Relaxed structures: Ta3Ge2

One point defect at a time was put into Ta3Ge2: Ge vacancy; Ta vacancy (6-fold site); C interstitial. The perfect cell has 30 atoms. Its lattice was held, and the atoms relaxed.

Ta3Ge2 (P4/mbm), relaxed in r2SCAN+D3(BJ)-ATM:
{"group": "P4/mbm", "cell": {"a": 6.803, "c": 3.53}, "sites": [["Ge", "4g", 0.1341, 0.3659, 0], ["Ta", "2a", 0, 0, 0], ["Ta", "4h", 0.1662, 0.6662, 0.5]]}

A neutral Ge vacancy in Ta3Ge2 (P4/mbm), 30-atom cell, relaxed in r2SCAN:
{"group": "Amm2", "cell": {"a": 10.62, "b": 9.647, "c": 9.647}, "sites": [["Ge", "2a", 0, 0, 0.1124], ["Ge", "4c", 0.3296, 0, 0.8674], ["Ge", "4c", 0.3336, 0, 0.1325], ["Ge", "4d", 0, 0.1333, 0.5009], ["Ge", "8f", 0.3296, 0.1313, 0.5038], ["Ta", "2b", 0.5, 0, 0.3343], ["Ta", "2b", 0.5, 0, 0.6707], ["Ta", "4c", 0.1575, 0, 0.6772], ["Ta", "4c", 0.1624, 0, 0.3273], ["Ta", "4d", 0, 0.246, 0.7522], ["Ta", "4e", 0.5, 0.1688, 0.9984], ["Ta", "8f", 0.1646, 0.1683, 0.9959], ["Ta", "8f", 0.3319, 0.2487, 0.2517]]}

A neutral Ge vacancy in Ta3Ge2 (P4/mbm), 30-atom cell, relaxed in PBEsol:
{"group": "Amm2", "cell": {"a": 10.529, "b": 9.623, "c": 9.623}, "sites": [["Ge", "2a", 0, 0, 0.1132], ["Ge", "4c", 0.3309, 0, 0.8669], ["Ge", "4c", 0.3334, 0, 0.1329], ["Ge", "4d", 0, 0.1337, 0.5015], ["Ge", "8f", 0.3289, 0.1318, 0.504], ["Ta", "2b", 0.5, 0, 0.3355], ["Ta", "2b", 0.5, 0, 0.6692], ["Ta", "4c", 0.157, 0, 0.6784], ["Ta", "4c", 0.1622, 0, 0.328], ["Ta", "4d", 0, 0.2464, 0.7524], ["Ta", "4e", 0.5, 0.1688, 0.9988], ["Ta", "8f", 0.1642, 0.1669, 0.9942], ["Ta", "8f", 0.332, 0.2488, 0.2517]]}

A neutral Ge vacancy in Ta3Ge2 (P4/mbm), 30-atom cell, relaxed in r2SCAN+D3(BJ)-ATM:
{"group": "Amm2", "cell": {"a": 10.59, "b": 9.622, "c": 9.622}, "sites": [["Ge", "2a", 0, 0, 0.1123], ["Ge", "4c", 0.3298, 0, 0.8676], ["Ge", "4c", 0.3336, 0, 0.1323], ["Ge", "4d", 0, 0.1331, 0.5011], ["Ge", "8f", 0.3295, 0.1311, 0.5039], ["Ta", "2b", 0.5, 0, 0.3342], ["Ta", "2b", 0.5, 0, 0.6707], ["Ta", "4c", 0.1575, 0, 0.6775], ["Ta", "4c", 0.1623, 0, 0.3272], ["Ta", "4d", 0, 0.246, 0.7523], ["Ta", "4e", 0.5, 0.1693, 0.9983], ["Ta", "8f", 0.1645, 0.1683, 0.9958], ["Ta", "8f", 0.3318, 0.2487, 0.2517]]}

A neutral Ta vacancy (6-fold site) in Ta3Ge2 (P4/mbm), 30-atom cell, relaxed in r2SCAN:
{"group": "Amm2", "cell": {"a": 10.62, "b": 9.647, "c": 9.647}, "sites": [["Ge", "2b", 0.5, 0, 0.1341], ["Ge", "2b", 0.5, 0, 0.869], ["Ge", "4c", 0.1468, 0, 0.8489], ["Ge", "4c", 0.1718, 0, 0.1258], ["Ge", "4e", 0.5, 0.1319, 0.5011], ["Ge", "8f", 0.1575, 0.1288, 0.5094], ["Ta", "2a", 0, 0, 0.3213], ["Ta", "4c", 0.3312, 0, 0.3347], ["Ta", "4c", 0.3322, 0, 0.6707], ["Ta", "4d", 0, 0.1667, 0.0048], ["Ta", "4e", 0.5, 0.25, 0.2498], ["Ta", "8f", 0.1723, 0.2456, 0.2541], ["Ta", "8f", 0.3324, 0.1706, 0.9962]]}

A neutral Ta vacancy (6-fold site) in Ta3Ge2 (P4/mbm), 30-atom cell, relaxed in PBEsol:
{"group": "Amm2", "cell": {"a": 10.529, "b": 9.623, "c": 9.623}, "sites": [["Ge", "2b", 0.5, 0, 0.1345], ["Ge", "2b", 0.5, 0, 0.8687], ["Ge", "4c", 0.1451, 0, 0.8466], ["Ge", "4c", 0.172, 0, 0.126], ["Ge", "4e", 0.5, 0.1325, 0.5012], ["Ge", "8f", 0.1569, 0.129, 0.51], ["Ta", "2a", 0, 0, 0.322], ["Ta", "4c", 0.3309, 0, 0.3358], ["Ta", "4c", 0.3322, 0, 0.6704], ["Ta", "4d", 0, 0.1658, 0.005], ["Ta", "4e", 0.5, 0.25, 0.2498], ["Ta", "8f", 0.1721, 0.2454, 0.2545], ["Ta", "8f", 0.3318, 0.1699, 0.9955]]}

A neutral Ta vacancy (6-fold site) in Ta3Ge2 (P4/mbm), 30-atom cell, relaxed in r2SCAN+D3(BJ)-ATM:
{"group": "Amm2", "cell": {"a": 10.59, "b": 9.622, "c": 9.622}, "sites": [["Ge", "2b", 0.5, 0, 0.134], ["Ge", "2b", 0.5, 0, 0.8693], ["Ge", "4c", 0.1465, 0, 0.8486], ["Ge", "4c", 0.1717, 0, 0.1256], ["Ge", "4e", 0.5, 0.1318, 0.501], ["Ge", "8f", 0.1573, 0.1286, 0.5095], ["Ta", "2a", 0, 0, 0.3214], ["Ta", "4c", 0.3311, 0, 0.3346], ["Ta", "4c", 0.3321, 0, 0.671], ["Ta", "4d", 0, 0.1668, 0.0048], ["Ta", "4e", 0.5, 0.25, 0.7498], ["Ta", "8f", 0.1719, 0.2456, 0.2541], ["Ta", "8f", 0.3322, 0.1706, 0.9962]]}

A neutral C interstitial in Ta3Ge2 (P4/mbm), 30-atom cell, relaxed in r2SCAN:
{"group": "P2/m", "cell": {"a": 6.821, "b": 10.62, "c": 6.821, "beta": 90.0}, "sites": [["C", "1f", 0, 0.5, 0.5], ["Ge", "2m", 0.1342, 0, 0.1339], ["Ge", "2m", 0.3661, 0, 0.6342], ["Ge", "4o", 0.1394, 0.3322, 0.1264], ["Ge", "4o", 0.3737, 0.3322, 0.6394], ["Ta", "1c", 0, 0, 0.5], ["Ta", "1d", 0.5, 0, 0], ["Ta", "2j", 0.5, 0.3392, 0], ["Ta", "2k", 0, 0.3032, 0.5], ["Ta", "2n", 0.1494, 0.5, 0.8095], ["Ta", "2n", 0.3093, 0.5, 0.3507], ["Ta", "4o", 0.1658, 0.1647, 0.8362], ["Ta", "4o", 0.3362, 0.1647, 0.3342]]}

A neutral C interstitial in Ta3Ge2 (P4/mbm), 30-atom cell, relaxed in PBEsol:
{"group": "P2/m", "cell": {"a": 6.804, "b": 10.529, "c": 6.804, "beta": 90.0}, "sites": [["C", "1f", 0, 0.5, 0.5], ["Ge", "2m", 0.1346, 0, 0.1345], ["Ge", "2m", 0.3655, 0, 0.6346], ["Ge", "4o", 0.1401, 0.3324, 0.1262], ["Ge", "4o", 0.3738, 0.3325, 0.6401], ["Ta", "1c", 0, 0, 0.5], ["Ta", "1d", 0.5, 0, 0], ["Ta", "2j", 0.5, 0.3394, 0], ["Ta", "2k", 0, 0.3009, 0.5], ["Ta", "2n", 0.1467, 0.5, 0.8061], ["Ta", "2n", 0.306, 0.5, 0.3534], ["Ta", "4o", 0.1653, 0.1646, 0.8369], ["Ta", "4o", 0.3369, 0.1646, 0.3347]]}

A neutral C interstitial in Ta3Ge2 (P4/mbm), 30-atom cell, relaxed in r2SCAN+D3(BJ)-ATM:
{"group": "P2/m", "cell": {"a": 6.803, "b": 10.59, "c": 6.803, "beta": 90.0}, "sites": [["C", "1f", 0, 0.5, 0.5], ["Ge", "2m", 0.1338, 0, 0.1338], ["Ge", "2m", 0.3662, 0, 0.6338], ["Ge", "4o", 0.139, 0.3323, 0.1263], ["Ge", "4o", 0.3737, 0.3323, 0.6391], ["Ta", "1c", 0, 0, 0.5], ["Ta", "1d", 0.5, 0, 0], ["Ta", "2j", 0.5, 0.3394, 0], ["Ta", "2k", 0, 0.303, 0.5], ["Ta", "2n", 0.15, 0.5, 0.81], ["Ta", "2n", 0.3098, 0.5, 0.3502], ["Ta", "4o", 0.1663, 0.1647, 0.8362], ["Ta", "4o", 0.3362, 0.1647, 0.3337]]}
